Computed properties of InAl3BAs5 (R3m)

The starting structure is that of AlAs (F-43m), with 1/5 of the Al replaced by In and 1/5 of the Al replaced by B in one ordered arrangement.

r2SCAN: meta-GGA DFT (our DFT code), gave the structure
HSE06: hybrid DFT (our DFT code), at the r2SCAN geometry
PBEsol: plane-wave DFT (our DFT code), relaxed for itself

Computing times, on virtual CPUs of a shared AMD EPYC server
Method | k-points | One run
r2SCAN (our DFT code) | 7×7×7 | 2.2 min on 1 CPU
r2SCAN (VASP) | 7×7×7 | not given
PBEsol (our DFT code) | 7×7×7 | 66 s on 1 CPU
r2SCAN+D3(BJ)-ATM (our DFT code) | 7×7×7 | 85 s on 1 CPU
TASK (VASP) | 7×7×7 | not given
HISS (our DFT code) | 4×4×4 | 1.8 min on 2 CPUs
HSE06 (our DFT code) | 4×4×4 | 92 s on 2 CPUs
One run is the wall time to compute the 10-atom cell from scratch, at fixed geometry with those k-points, plus any analysis of its bands, orbitals and charges, which differs between methods. Semilocal runs correct the energies, forces and stresses of HISS (our DFT code) and HSE06 (our DFT code) for a coarse k-mesh, and a single run's time leaves them out.

The hardness isn't simulated, but is estimated as 0.151 times the shear modulus, by Teter's empirical rule. In tests on known covalent crystals, that was typically within 20% of the measured hardness, and at times 50% off. It leaves out the hardening of real samples by alloying, dopants and other defects. The HSE06 k-mesh is coarse, which can put its gap about 0.1 eV off.

The crystal is trigonal, R3m (No. 160, hexagonal axes), with a = 3.961 Å, c = 49.001 Å. Its sites are B 3a (0, 0, 0.7975); Al 3a (0, 0, 0.0038), 3a (0, 0, 0.4044), 3a (0, 0, 0.1942); As 3a (0, 0, 0.3544), 3a (0, 0, 0.7551), 3a (0, 0, 0.1440), 3a (0, 0, 0.5446), 3a (0, 0, 0.9542); In 3a (0, 0, 0.5980). Al has 4 As at 2.43 to 2.46 Å; In has 4 As at 2.55 to 2.62 Å; B has 4 As at 2.08 to 2.38 Å.

At 0 K, PBEsol finds no imaginary vibration at the zone centre.

Band gap (eV): r2SCAN gives 0.00, HSE06 gives 0.28, PBEsol gives 0.00
Formation energy (eV/atom): r2SCAN gives −0.300, PBEsol gives −0.136
Volume per atom (Å³): r2SCAN gives 22.19, PBEsol gives 22.03
Bulk modulus (GPa): PBEsol gives 73
Vickers hardness estimate (GPa): PBEsol gives 5.5
Shear modulus (GPa): PBEsol gives 36

It has no band gap in r2SCAN.